Relaxed structures: CdZnS2

Biaxial strain was applied to CdZnS2 in the (110) plane. Positive strain is tensile. Indices refer to the conventional cell of the ordered crystal (P-4m2). The atoms and the rest of the lattice relaxed, so that the only stress is the imposed one.

CdZnS2 (P-4m2), -1% biaxial strain in the (110) plane, relaxed in PBE (VASP):
{"group": "C222", "cell": {"a": 5.6, "b": 5.729, "c": 5.689}, "sites": [["Cd", "2c", 0, 0.5, 0.5], ["S", "4k", 0.25, 0.25, 0.2243], ["Zn", "2a", 0, 0, 0]]}

CdZnS2 (P-4m2), -0.5% biaxial strain in the (110) plane, relaxed in PBE (VASP):
{"group": "C222", "cell": {"a": 5.628, "b": 5.693, "c": 5.717}, "sites": [["Cd", "2c", 0, 0.5, 0.5], ["S", "4k", 0.25, 0.25, 0.2244], ["Zn", "2a", 0, 0, 0]]}

CdZnS2 (P-4m2), +0.5% biaxial strain in the (110) plane, relaxed in PBE (VASP):
{"group": "C222", "cell": {"a": 5.619, "b": 5.685, "c": 5.775}, "sites": [["Cd", "2c", 0, 0.5, 0.5], ["S", "4k", 0.25, 0.25, 0.7754], ["Zn", "2a", 0, 0, 0]]}

CdZnS2 (P-4m2), +1% biaxial strain in the (110) plane, relaxed in PBE (VASP):
{"group": "C222", "cell": {"a": 5.582, "b": 5.713, "c": 5.803}, "sites": [["Cd", "2c", 0, 0.5, 0.5], ["S", "4k", 0.25, 0.25, 0.7753], ["Zn", "2a", 0, 0, 0]]}

CdZnS2 (P-4m2), +1% biaxial strain in the (110) plane, other dimensions held, relaxed in PBE (VASP):
{"group": "C222", "cell": {"a": 5.656, "b": 5.713, "c": 5.803}, "sites": [["Cd", "2c", 0, 0.5, 0.5], ["S", "4k", 0.25, 0.25, 0.7752], ["Zn", "2a", 0, 0, 0]]}
